Relaxed structures: Y8Pt3PSe4

In Y8Pt3PSe4, one Pt atom in 6 was replaced by Co or Pb. All runs used one cell of 32 atoms, in which the atoms and the lattice relaxed.

Y8Pt3PSe4 (R-3m), relaxed in HSE06:
{"group": "R-3m", "cell": {"a": 8.01, "c": 20.888}, "sites": [["P", "3b", 0, 0, 0.5], ["Pt", "9d", 0, 0.5, 0.5], ["Se", "3a", 0, 0, 0], ["Se", "9e", 0, 0.5, 0], ["Y", "6c", 0, 0, 0.2444], ["Y", "18h", 0.0025, 0.5013, 0.755]]}

Co substituting for Pt in Y8Pt3PSe4 (R-3m), 1 in 6, relaxed in r2SCAN:
{"group": "C2/m", "cell": {"a": 13.908, "b": 8.026, "c": 14.584, "beta": 108.54}, "sites": [["Co", "2d", 0, 0.5, 0.5], ["P", "2b", 0, 0.5, 0], ["P", "2c", 0, 0, 0.5], ["Pt", "2a", 0, 0, 0], ["Pt", "4e", 0.25, 0.25, 0], ["Pt", "4f", 0.25, 0.25, 0.5], ["Se", "4i", 0.2493, 0, 0.2502], ["Se", "4i", 0.2497, 0, 0.746], ["Se", "8j", 0.0002, 0.2491, 0.2497], ["Y", "4i", 0.1216, 0.5, 0.387], ["Y", "4i", 0.1278, 0, 0.3836], ["Y", "4i", 0.1291, 0.5, 0.8832], ["Y", "4i", 0.1296, 0, 0.8828], ["Y", "8j", 0.1171, 0.2615, 0.6127], ["Y", "8j", 0.1237, 0.25, 0.1181]]}

Co substituting for Pt in Y8Pt3PSe4 (R-3m), 1 in 6, relaxed in PBEsol:
{"group": "C2/m", "cell": {"a": 13.753, "b": 7.929, "c": 14.377, "beta": 108.57}, "sites": [["Co", "2d", 0, 0.5, 0.5], ["P", "2b", 0, 0.5, 0], ["P", "2c", 0, 0, 0.5], ["Pt", "2a", 0, 0, 0], ["Pt", "4e", 0.25, 0.25, 0], ["Pt", "4f", 0.25, 0.25, 0.5], ["Se", "4i", 0.2492, 0, 0.7457], ["Se", "4i", 0.2497, 0, 0.25], ["Se", "8j", 0.0002, 0.2495, 0.2499], ["Y", "4i", 0.1222, 0.5, 0.3858], ["Y", "4i", 0.127, 0, 0.3822], ["Y", "4i", 0.1274, 0.5, 0.8819], ["Y", "4i", 0.1288, 0, 0.8815], ["Y", "8j", 0.1175, 0.2596, 0.6139], ["Y", "8j", 0.1235, 0.2513, 0.1192]]}

Co substituting for Pt in Y8Pt3PSe4 (R-3m), 1 in 6, relaxed in HSE06:
{"group": "C2/m", "cell": {"a": 13.857, "b": 7.993, "c": 14.604, "beta": 108.46}, "sites": [["Co", "2a", 0, 0, 0], ["P", "2b", 0, 0.5, 0], ["P", "2c", 0, 0, 0.5], ["Pt", "2d", 0, 0.5, 0.5], ["Pt", "4e", 0.25, 0.25, 0], ["Pt", "4f", 0.25, 0.25, 0.5], ["Se", "4i", 0.2492, 0.5, 0.7505], ["Se", "4i", 0.2498, 0.5, 0.245], ["Se", "8j", 0.0001, 0.2508, 0.2502], ["Y", "4i", 0.1209, 0, 0.887], ["Y", "4i", 0.1272, 0.5, 0.8828], ["Y", "4i", 0.1294, 0, 0.3826], ["Y", "4i", 0.1299, 0.5, 0.3819], ["Y", "8j", 0.1171, 0.2376, 0.1127], ["Y", "8j", 0.1238, 0.25, 0.6189]]}

Pb substituting for Pt in Y8Pt3PSe4 (R-3m), 1 in 6, relaxed in r2SCAN:
{"group": "C2/m", "cell": {"a": 14.028, "b": 8.129, "c": 14.663, "beta": 108.84}, "sites": [["P", "2b", 0, 0.5, 0], ["P", "2c", 0, 0, 0.5], ["Pb", "2a", 0, 0, 0], ["Pt", "2d", 0, 0.5, 0.5], ["Pt", "4e", 0.25, 0.25, 0], ["Pt", "4f", 0.25, 0.25, 0.5], ["Se", "4i", 0.2483, 0, 0.7429], ["Se", "4i", 0.2494, 0, 0.2496], ["Se", "8j", 0.0009, 0.2504, 0.7506], ["Y", "4i", 0.1272, 0.5, 0.3873], ["Y", "4i", 0.1287, 0, 0.3835], ["Y", "4i", 0.132, 0.5, 0.8861], ["Y", "4i", 0.1351, 0, 0.8764], ["Y", "8j", 0.1221, 0.2537, 0.6152], ["Y", "8j", 0.1267, 0.2618, 0.1231]]}

Pb substituting for Pt in Y8Pt3PSe4 (R-3m), 1 in 6, relaxed in PBEsol:
{"group": "C2/m", "cell": {"a": 13.867, "b": 8.031, "c": 14.434, "beta": 108.94}, "sites": [["P", "2b", 0, 0.5, 0], ["P", "2c", 0, 0, 0.5], ["Pb", "2a", 0, 0, 0], ["Pt", "2d", 0, 0.5, 0.5], ["Pt", "4e", 0.25, 0.25, 0], ["Pt", "4f", 0.25, 0.25, 0.5], ["Se", "4i", 0.248, 0, 0.7423], ["Se", "4i", 0.2497, 0, 0.2497], ["Se", "8j", 0.0009, 0.2505, 0.7504], ["Y", "4i", 0.1269, 0.5, 0.3856], ["Y", "4i", 0.1271, 0, 0.3821], ["Y", "4i", 0.13, 0.5, 0.8845], ["Y", "4i", 0.1344, 0, 0.8748], ["Y", "8j", 0.1224, 0.2517, 0.617], ["Y", "8j", 0.1265, 0.2631, 0.1246]]}

Pb substituting for Pt in Y8Pt3PSe4 (R-3m), 1 in 6, relaxed in HSE06:
{"group": "C2/m", "cell": {"a": 13.955, "b": 8.103, "c": 14.699, "beta": 108.79}, "sites": [["P", "2b", 0, 0.5, 0], ["P", "2c", 0, 0, 0.5], ["Pb", "2a", 0, 0, 0], ["Pt", "2d", 0, 0.5, 0.5], ["Pt", "4e", 0.25, 0.25, 0], ["Pt", "4f", 0.25, 0.25, 0.5], ["Se", "4i", 0.2486, 0, 0.7428], ["Se", "4i", 0.2489, 0, 0.2494], ["Se", "8j", 0.0012, 0.2504, 0.7508], ["Y", "4i", 0.1269, 0.5, 0.3866], ["Y", "4i", 0.1284, 0, 0.3828], ["Y", "4i", 0.1327, 0.5, 0.886], ["Y", "4i", 0.1351, 0, 0.8755], ["Y", "8j", 0.1225, 0.2539, 0.616], ["Y", "8j", 0.1264, 0.262, 0.1238]]}
